Relaxed structures: TiMoReS6

Sheets with different numbers of layers were taken from layered TiMoReS6, stacked as in the bulk. Each sheet stands free in vacuum, and its atoms and in-plane lattice relaxed.

TiMoReS6 (Cm), relaxed in rVV10:
{"group": "Cm", "cell": {"a": 15.41, "b": 3.236, "c": 7.139, "beta": 110.48}, "sites": [["Mo", "2a", 0.3362, 0, 0.6705], ["Re", "2a", 0.4995, 0.5, 0.999], ["S", "2a", 0.0028, 0.5, 0.751], ["S", "2a", 0.0527, 0, 0.3601], ["S", "2a", 0.1653, 0, 0.0763], ["S", "2a", 0.2231, 0.5, 0.6976], ["S", "2a", 0.3345, 0.5, 0.4147], ["S", "2a", 0.3901, 0, 0.034], ["Ti", "2a", 0.1638, 0.5, 0.3269]]}

A sheet of TiMoReS6 (Cm), 1 layer, relaxed in r2SCAN+D3(BJ):
9
Lattice="8.5122 0.0005 0 -0.5983 3.1344 0 0 0 16.0971" pbc="T T F"
S 3.632 0.693 6.523
S 0.578 1.735 6.521
S 6.132 2.795 6.514
Re 0.01 0.002 8.044
Ti 5.529 1.055 8.044
Mo 2.396 2.082 8.044
S 3.632 0.693 9.565
S 0.578 1.735 9.567
S 6.132 2.795 9.575

A sheet of TiMoReS6 (Cm), 1 layer, relaxed in rVV10:
9
Lattice="8.6172 -0.0007 0 -0.6061 3.1754 0 0 0 16.0971" pbc="T T F"
S 3.68 0.702 6.503
S 0.587 1.758 6.497
S 6.201 2.829 6.494
Re 0.008 0.001 8.044
Ti 5.598 1.069 8.044
Mo 2.428 2.109 8.044
S 3.68 0.702 9.586
S 0.587 1.758 9.591
S 6.201 2.829 9.595

A sheet of TiMoReS6 (Cm), 2 layers, relaxed in r2SCAN+D3(BJ):
18
Lattice="8.5099 0.0007 0 -0.5981 3.1332 0 0 0 22.1774" pbc="T T F"
S 3.633 0.693 6.529
S 0.581 1.735 6.536
S 6.137 2.795 6.524
Re 0.014 0.003 8.06
Ti 5.529 1.055 8.05
Mo 2.401 2.082 8.056
S 3.641 0.695 9.567
S 0.587 1.736 9.581
S 6.129 2.794 9.581
S 0.008 0.002 12.598
S 5.458 1.042 12.59
S 2.492 2.099 12.592
Ti 1.897 0.362 14.118
Mo 7.274 1.389 14.108
Re 4.291 2.443 14.112
S 5.459 1.042 15.634
S 7.909 3.133 15.635
S 2.503 2.102 15.65

A sheet of TiMoReS6 (Cm), 2 layers, relaxed in rVV10:
18
Lattice="8.6222 -0.0004 0 -0.6064 3.1767 0 0 0 22.1774" pbc="T T F"
S 3.681 0.703 6.491
S 0.588 1.758 6.496
S 6.211 2.832 6.486
Re 0.01 0.002 8.044
Ti 5.599 1.069 8.031
Mo 2.432 2.111 8.039
S 3.69 0.704 9.572
S 0.594 1.76 9.589
S 6.201 2.83 9.584
S 0.014 0.003 12.593
S 5.534 1.056 12.581
S 2.521 2.127 12.589
Ti 1.924 0.367 14.137
Mo 7.375 1.408 14.124
Re 4.347 2.476 14.128
S 0.002 0 15.672
S 5.534 1.056 15.674
S 2.534 2.13 15.688
